Relaxed structures: Ge3STe2

One point defect at a time was put into Ge3STe2: Te vacancy (site 1 of 4); Te vacancy (site 2 of 4). The perfect cell has 48 atoms. Its lattice was held, and the atoms relaxed.

Ge3STe2 (P1), relaxed in PBEsol (our DFT code):
48
Lattice="-2.2392 8.0926 6.58 2.2392 8.0926 -6.58 -11.0165 -2.0232 0.1595" pbc="T T T"
Ge -8.753 6.062 -6.376
S -0.637 8.101 -5.054
Te -4.054 6.081 -4.897
Te -7.585 8.105 -4.769
Ge -2.408 4.047 -3.393
Ge 1.054 6.066 -3.435
Ge -2.408 8.093 -3.393
Ge 1.054 10.112 -3.435
Ge -6.102 6.042 -2.96
Ge -6.102 10.088 -2.96
Te -8.943 2.03 -1.633
Te -1.476 2.033 -1.634
Te -8.943 6.077 -1.633
Te -1.476 6.079 -1.634
Te -8.943 10.123 -1.633
Te -1.476 10.125 -1.634
S -5.243 4.074 -1.549
S -5.243 8.12 -1.549
S -5.243 12.166 -1.549
Ge -7.175 0.003 -0.061
Ge -7.175 4.049 -0.061
Ge -7.175 8.095 -0.061
Ge -7.175 12.142 -0.061
Ge -3.708 1.983 0.134
Ge -3.708 6.029 0.134
Ge -3.708 10.076 0.134
Ge -3.708 14.122 0.134
Ge -10.992 2.015 0.204
Ge -10.992 6.062 0.204
Ge -10.992 10.108 0.204
S -2.876 4.054 1.526
S -2.876 8.101 1.526
S -2.876 12.147 1.526
Te -6.293 2.035 1.683
Te -6.293 6.081 1.683
Te -6.293 10.128 1.683
Te -9.825 4.058 1.811
Te -9.825 8.105 1.811
Te -9.825 12.151 1.811
Ge -1.185 6.066 3.145
Ge -1.185 10.112 3.145
Ge -4.647 4.047 3.187
Ge -4.647 8.093 3.187
Ge -8.341 6.042 3.62
Ge -8.341 10.088 3.62
Te -11.183 6.077 4.947
Te -3.715 6.079 4.946
S -7.482 8.12 5.031

Ge3STe2 (P1), relaxed in LDA (CP2K):
48
Lattice="-2.2246 8.0496 6.5315 2.2246 8.0496 -6.5315 -10.9974 -2.0124 0.1403" pbc="T T T"
Ge -8.747 6.03 -6.342
S -0.647 8.054 -5.011
Te -4.058 6.053 -4.875
Te -7.598 8.068 -4.75
Ge -2.41 4.029 -3.369
Ge 1.046 6.036 -3.415
Ge -2.41 8.053 -3.369
Ge 1.046 10.06 -3.415
Ge -6.077 5.995 -2.948
Ge -6.077 10.02 -2.948
Te -8.945 2.022 -1.641
Te -1.495 2.025 -1.628
Te -8.945 6.047 -1.641
Te -1.495 6.05 -1.628
Te -8.945 10.071 -1.641
Te -1.495 10.075 -1.628
S -5.227 4.064 -1.543
S -5.227 8.089 -1.543
S -5.227 12.114 -1.543
Ge -7.15 0.011 -0.077
Ge -7.15 4.036 -0.077
Ge -7.15 8.061 -0.077
Ge -7.15 12.085 -0.077
Ge -3.688 1.948 0.125
Ge -3.688 5.973 0.125
Ge -3.688 9.997 0.125
Ge -3.688 14.022 0.125
Ge -10.972 2.005 0.189
Ge -10.972 6.03 0.189
Ge -10.972 10.055 0.189
S -2.871 4.029 1.521
S -2.871 8.054 1.521
S -2.871 12.079 1.521
Te -6.282 2.029 1.656
Te -6.282 6.053 1.656
Te -6.282 10.078 1.656
Te -9.822 4.044 1.781
Te -9.822 8.068 1.781
Te -9.822 12.093 1.781
Ge -1.178 6.036 3.117
Ge -1.178 10.06 3.117
Ge -4.635 4.029 3.163
Ge -4.635 8.053 3.163
Ge -8.301 5.995 3.583
Ge -8.301 10.02 3.583
Te -11.17 6.047 4.891
Te -3.719 6.05 4.904
S -7.451 8.089 4.988

A neutral Te vacancy (site 1 of 4) in Ge3STe2 (P1), 48-atom cell, relaxed in PBEsol (our DFT code):
47
Lattice="-2.2392 8.0926 6.58 2.2392 8.0926 -6.58 -11.0165 -2.0232 0.1595" pbc="T T T"
S -0.492 8.278 -5.044
Te -7.626 8.058 -4.803
Ge -3.782 6.344 -4.658
Ge -2.501 4.088 -3.61
Ge 1.142 5.975 -3.484
Ge -2.234 8.057 -3.511
Ge 0.964 10.083 -3.452
Ge -5.89 6.094 -3.098
Ge -6.191 9.916 -3.049
Te -1.519 2.088 -1.706
Te -8.905 6.019 -1.707
Te -1.465 6.026 -1.721
Te -8.968 10.119 -1.663
Te -1.513 10.074 -1.682
S -4.938 12.246 -1.696
Te -8.905 1.958 -1.641
S -5.362 8.056 -1.611
S -5.177 4.243 -1.513
Ge -7.169 4.048 -0.113
Ge -7.282 8.08 -0.09
Ge -7.112 -0.222 0.006
Ge -3.815 5.741 0.014
Ge -3.957 13.746 -0.043
Ge -0.03 16.099 -0.012
Ge -10.999 1.989 0.132
Ge -10.984 5.928 0.088
Ge -3.788 9.952 0.141
Ge -3.701 1.993 0.157
Ge -11.009 10.151 0.157
S -2.934 11.997 1.404
S -2.942 3.969 1.503
Te -6.341 1.955 1.616
Te -6.323 6.091 1.634
S -2.862 8.231 1.582
Te -6.394 10.174 1.574
Te -9.87 4.017 1.766
Te -9.902 8.072 1.751
Te -9.776 12.144 1.76
Ge -1.269 6.009 3.139
Ge -4.748 8.208 3.068
Ge -1.286 9.978 3.152
Ge -4.869 4.025 3.259
Ge -8.4 9.758 3.483
Ge -8.331 5.872 3.626
Te -11.201 5.998 4.948
Te -3.797 6.07 4.9
S -7.546 7.964 4.952

A neutral Te vacancy (site 1 of 4) in Ge3STe2 (P1), 48-atom cell, relaxed in LDA (CP2K):
47
Lattice="-2.2246 8.0496 6.5315 2.2246 8.0496 -6.5315 -10.9974 -2.0124 0.1403" pbc="T T T"
S -0.535 8.213 -5.03
Te -7.644 8.031 -4.784
Ge -3.786 6.322 -4.633
Ge -2.501 4.063 -3.578
Ge 1.117 5.941 -3.471
Ge -2.251 8.002 -3.503
Ge 0.961 10.042 -3.429
Ge -5.855 6.053 -3.084
Ge -6.148 9.883 -3.013
Te -8.924 1.95 -1.654
Te -1.538 2.067 -1.708
Te -8.915 5.987 -1.718
Te -1.484 6.007 -1.713
Te -1.543 10.017 -1.681
Te -8.975 10.06 -1.67
S -4.932 12.176 -1.688
S -5.342 8.023 -1.607
S -5.164 4.222 -1.537
Ge -7.135 4.035 -0.157
Ge -7.251 8.033 -0.101
Ge -7.069 -0.222 0.005
Ge 0.007 3.992 -0.018
Ge -3.779 5.739 0.025
Ge -3.935 13.662 -0.033
Ge -0.017 16.019 0.003
Ge -3.688 1.965 0.136
Ge -10.962 5.917 0.083
Ge -3.774 9.874 0.128
Ge -10.994 10.085 0.154
S -2.933 11.929 1.399
S -2.926 3.958 1.483
S -2.889 8.147 1.541
Te -6.397 10.128 1.54
Te -6.334 1.956 1.581
Te -6.316 6.049 1.598
Te -9.875 4.002 1.734
Te -9.88 8.039 1.734
Te -9.775 12.081 1.73
Ge -4.752 8.157 3.037
Ge -1.262 5.978 3.115
Ge -1.252 9.927 3.134
Ge -4.827 4.006 3.221
Ge -8.336 9.721 3.482
Ge -8.283 5.822 3.607
Te -11.177 5.963 4.9
Te -3.806 6.036 4.866
S -7.496 7.926 4.924

A neutral Te vacancy (site 2 of 4) in Ge3STe2 (P1), 48-atom cell, relaxed in PBEsol (our DFT code):
47
Lattice="-2.2392 8.0926 6.58 2.2392 8.0926 -6.58 -11.0165 -2.0232 0.1595" pbc="T T T"
S -0.651 7.998 -5.026
Te -4.126 6.102 -4.933
Te -7.707 8.129 -4.755
Ge -2.48 4.07 -3.483
Ge -2.416 8.095 -3.448
Ge -9.82 4.304 -3.154
Ge -6.343 6.435 -3.079
Ge -6.195 10.203 -2.986
Te -1.519 2.04 -1.707
Te -8.961 2.089 -1.664
Te -1.432 6.099 -1.658
S -5.39 8.216 -1.686
Te -8.913 10.084 -1.689
Te -1.448 10.144 -1.729
S -5.152 3.864 -1.5
S -5.203 11.938 -1.518
Ge -8.468 5.765 -1.443
Ge -7.37 8.016 -0.27
Ge -7.05 4.086 -0.072
Ge -10.649 6.12 -0.089
Ge -7.289 11.983 -0.118
Ge -7.391 0.032 -0.003
Ge -3.814 2.322 0.018
Ge -0.065 4.14 -0.033
Ge -3.812 10.475 -0.032
Ge -0.033 0.094 0.071
Ge -10.934 10.202 0.121
Ge -3.664 6.172 0.156
Ge -3.818 14.357 0.182
S -2.901 4.191 1.45
S -2.966 12.267 1.45
S -2.743 7.916 1.646
Te -6.305 2.018 1.682
Te -9.979 4.133 1.726
Te -6.284 6.098 1.655
Te -6.314 10.052 1.662
Te -9.837 8.069 1.782
Te -9.825 12.164 1.776
Ge -1.334 6.181 3.098
Ge -1.215 10.166 3.137
Ge -4.65 4.091 3.154
Ge -4.596 8.038 3.155
Ge -8.412 6.324 3.559
Ge -8.37 10.15 3.592
Te -11.243 6.111 4.935
Te -3.744 6.044 4.963
S -7.612 8.141 4.99

A neutral Te vacancy (site 2 of 4) in Ge3STe2 (P1), 48-atom cell, relaxed in LDA (CP2K):
47
Lattice="-2.2246 8.0496 6.5315 2.2246 8.0496 -6.5315 -10.9974 -2.0124 0.1403" pbc="T T T"
Ge -8.799 6.128 -6.305
S -0.679 7.969 -5.006
Te -4.134 6.064 -4.907
Te -7.716 8.073 -4.719
Ge -2.466 4.045 -3.455
Ge -2.422 8.053 -3.432
Ge -9.797 4.284 -3.145
Ge -6.318 6.399 -3.051
Ge -6.156 10.162 -2.964
Te -1.542 2.023 -1.699
Te -8.97 2.072 -1.675
S -5.375 8.161 -1.673
Te -8.921 10.036 -1.702
Te -1.449 10.087 -1.729
Te -1.454 6.068 -1.649
S -5.153 3.848 -1.513
S -5.201 11.883 -1.524
Ge -8.46 5.726 -1.447
Ge -7.339 7.966 -0.269
Ge -7.036 4.072 -0.101
Ge -10.607 6.082 -0.093
Ge -7.27 11.925 -0.141
Ge -7.378 0.026 0.001
Ge -3.795 2.315 0.02
Ge -0.067 4.111 -0.023
Ge -3.766 10.399 -0.026
Ge -3.66 6.163 0.136
Ge -10.914 10.152 0.114
Ge -3.805 14.295 0.164
S -2.903 4.177 1.431
S -2.949 12.184 1.442
Te -6.28 6.062 1.627
S -2.768 7.905 1.605
Te -6.308 10.008 1.63
Te -6.302 2.012 1.654
Te -9.961 4.099 1.696
Te -9.837 8.022 1.749
Te -9.816 12.094 1.751
Ge -4.63 4.071 3.127
Ge -1.3 6.139 3.084
Ge -4.594 8.002 3.115
Ge -1.218 10.115 3.095
Ge -8.365 6.273 3.546
Ge -8.324 10.098 3.564
Te -3.748 6.02 4.912
Te -11.232 6.085 4.877
S -7.579 8.08 4.948
